Relaxed structures: CaNi4O8

In CaNi4O8, one O atom in 16 (site 1 of 2) was replaced by P, Cl or Se. All runs used one cell of 26 atoms, in which the atoms and the lattice relaxed.

P substituting for O (site 1 of 2) in CaNi4O8 (R-3m), 1 in 16, spin-polarized, relaxed in r2SCAN:
{"group": "R3m", "cell": {"a": 5.694, "c": 33.111}, "sites": [["Ca", "3a", 0, 0, 0.5003], ["Ca", "3a", 0, 0, 0.9994], ["Ni", "3a", 0, 0, 0.2507], ["Ni", "3a", 0, 0, 0.75], ["Ni", "9b", 0.0003, 0.5001, 0.7503], ["Ni", "9b", 0.0085, 0.5042, 0.2507], ["O", "3a", 0, 0, 0.1122], ["O", "3a", 0, 0, 0.3886], ["O", "3a", 0, 0, 0.6188], ["O", "9b", 0.0169, 0.5084, 0.6118], ["O", "9b", 0.0194, 0.5097, 0.1132], ["O", "9b", 0.1749, 0.3497, 0.2216], ["O", "9b", 0.1768, 0.3537, 0.7208], ["P", "3a", 0, 0, 0.8742]]}

P substituting for O (site 1 of 2) in CaNi4O8 (R-3m), 1 in 16, spin-polarized, relaxed in PBEsol:
{"group": "R3m", "cell": {"a": 5.696, "c": 32.691}, "sites": [["Ca", "3a", 0, 0, 0.5003], ["Ca", "3a", 0, 0, 0.9994], ["Ni", "3a", 0, 0, 0.2506], ["Ni", "3a", 0, 0, 0.7501], ["Ni", "9b", 0.0003, 0.5001, 0.7505], ["Ni", "9b", 0.0085, 0.5043, 0.2506], ["O", "3a", 0, 0, 0.1125], ["O", "3a", 0, 0, 0.3886], ["O", "3a", 0, 0, 0.6192], ["O", "9b", 0.0151, 0.5075, 0.1134], ["O", "9b", 0.0155, 0.5078, 0.6118], ["O", "9b", 0.1737, 0.3474, 0.2213], ["O", "9b", 0.1749, 0.3497, 0.7209], ["P", "3a", 0, 0, 0.8739]]}

Cl substituting for O (site 1 of 2) in CaNi4O8 (R-3m), 1 in 16, spin-polarized, relaxed in r2SCAN:
26
Lattice="2.8698 4.8871 -0.0156 2.8698 -4.8871 0.0156 0 -3.2234 -11.057" pbc="T T T"
Ca 5.723 -3.243 -11.05
O 2.854 -1.38 -9.422
O 1.317 -3.976 -9.261
O 4.39 -3.976 -9.261
O 2.854 -6.482 -9.214
Ni 1.447 -2.363 -8.357
Ni 4.26 -2.363 -8.357
Ni 2.854 -4.832 -8.315
Ni 2.854 0.05 -8.294
O 2.854 -3.175 -7.438
O 1.517 -0.803 -7.355
O 4.19 -0.803 -7.355
Cl 2.854 1.592 -6.504
Ca 2.854 -1.657 -5.555
O 2.854 -4.914 -3.691
O 1.514 -2.42 -3.736
O 4.194 -2.42 -3.736
O 2.854 -0.123 -3.734
Ni 2.854 -3.277 -2.75
Ni 1.42 -0.834 -2.759
Ni 4.288 -0.834 -2.759
Ni 2.854 1.609 -2.769
O 2.854 -1.64 -1.811
O 1.329 0.755 -1.782
O 4.378 0.755 -1.782
O 2.854 3.336 -1.8

Cl substituting for O (site 1 of 2) in CaNi4O8 (R-3m), 1 in 16, spin-polarized, relaxed in PBEsol:
26
Lattice="2.8562 4.8933 -0.0077 2.8562 -4.8933 0.0077 0 -3.2451 -10.9508" pbc="T T T"
Ca 2.84 1.623 -10.95
O 2.84 -1.414 -9.325
O 2.84 -6.543 -9.163
O 1.336 -4 -9.17
O 4.344 -4 -9.17
Ni 1.433 -2.388 -8.276
Ni 4.248 -2.388 -8.276
Ni 2.84 -4.859 -8.234
Ni 2.84 0.047 -8.204
O 2.84 -3.159 -7.342
O 1.476 -0.818 -7.287
O 4.204 -0.818 -7.287
Cl 2.84 1.563 -6.418
Ca 2.84 -1.647 -5.511
O 2.84 -4.918 -3.666
O 1.486 -2.429 -3.706
O 4.194 -2.429 -3.706
O 2.84 -0.087 -3.694
Ni 2.84 -3.281 -2.731
Ni 1.413 -0.835 -2.734
Ni 4.268 -0.835 -2.734
Ni 2.84 1.612 -2.739
O 2.84 -1.644 -1.794
O 1.343 0.763 -1.763
O 4.337 0.763 -1.763
O 2.84 3.305 -1.78

Se substituting for O (site 1 of 2) in CaNi4O8 (R-3m), 1 in 16, spin-polarized, relaxed in r2SCAN:
{"group": "R3m", "cell": {"a": 5.735, "c": 33.009}, "sites": [["Ca", "3a", 0, 0, 0.0003], ["Ca", "3a", 0, 0, 0.4997], ["Ni", "3a", 0, 0, 0.2499], ["Ni", "3a", 0, 0, 0.7486], ["Ni", "9b", 0.1669, 0.3337, 0.5828], ["Ni", "9b", 0.1713, 0.3426, 0.0824], ["O", "3a", 0, 0, 0.3831], ["O", "3a", 0, 0, 0.6111], ["O", "3a", 0, 0, 0.8875], ["O", "9b", 0.021, 0.5105, 0.6122], ["O", "9b", 0.0236, 0.5118, 0.1117], ["O", "9b", 0.1765, 0.353, 0.22], ["O", "9b", 0.1783, 0.3566, 0.7209], ["Se", "3a", 0, 0, 0.13]]}

Se substituting for O (site 1 of 2) in CaNi4O8 (R-3m), 1 in 16, spin-polarized, relaxed in PBEsol:
{"group": "R3m", "cell": {"a": 5.714, "c": 32.62}, "sites": [["Ca", "3a", 0, 0, 0.0001], ["Ca", "3a", 0, 0, 0.5005], ["Ni", "3a", 0, 0, 0.2509], ["Ni", "3a", 0, 0, 0.7503], ["Ni", "9b", 0.0004, 0.5002, 0.7508], ["Ni", "9b", 0.006, 0.503, 0.2507], ["O", "3a", 0, 0, 0.1129], ["O", "3a", 0, 0, 0.3889], ["O", "3a", 0, 0, 0.617], ["O", "9b", 0.0147, 0.5073, 0.1137], ["O", "9b", 0.0181, 0.509, 0.6124], ["O", "9b", 0.1747, 0.3495, 0.7212], ["O", "9b", 0.175, 0.35, 0.2218], ["Se", "3a", 0, 0, 0.8675]]}
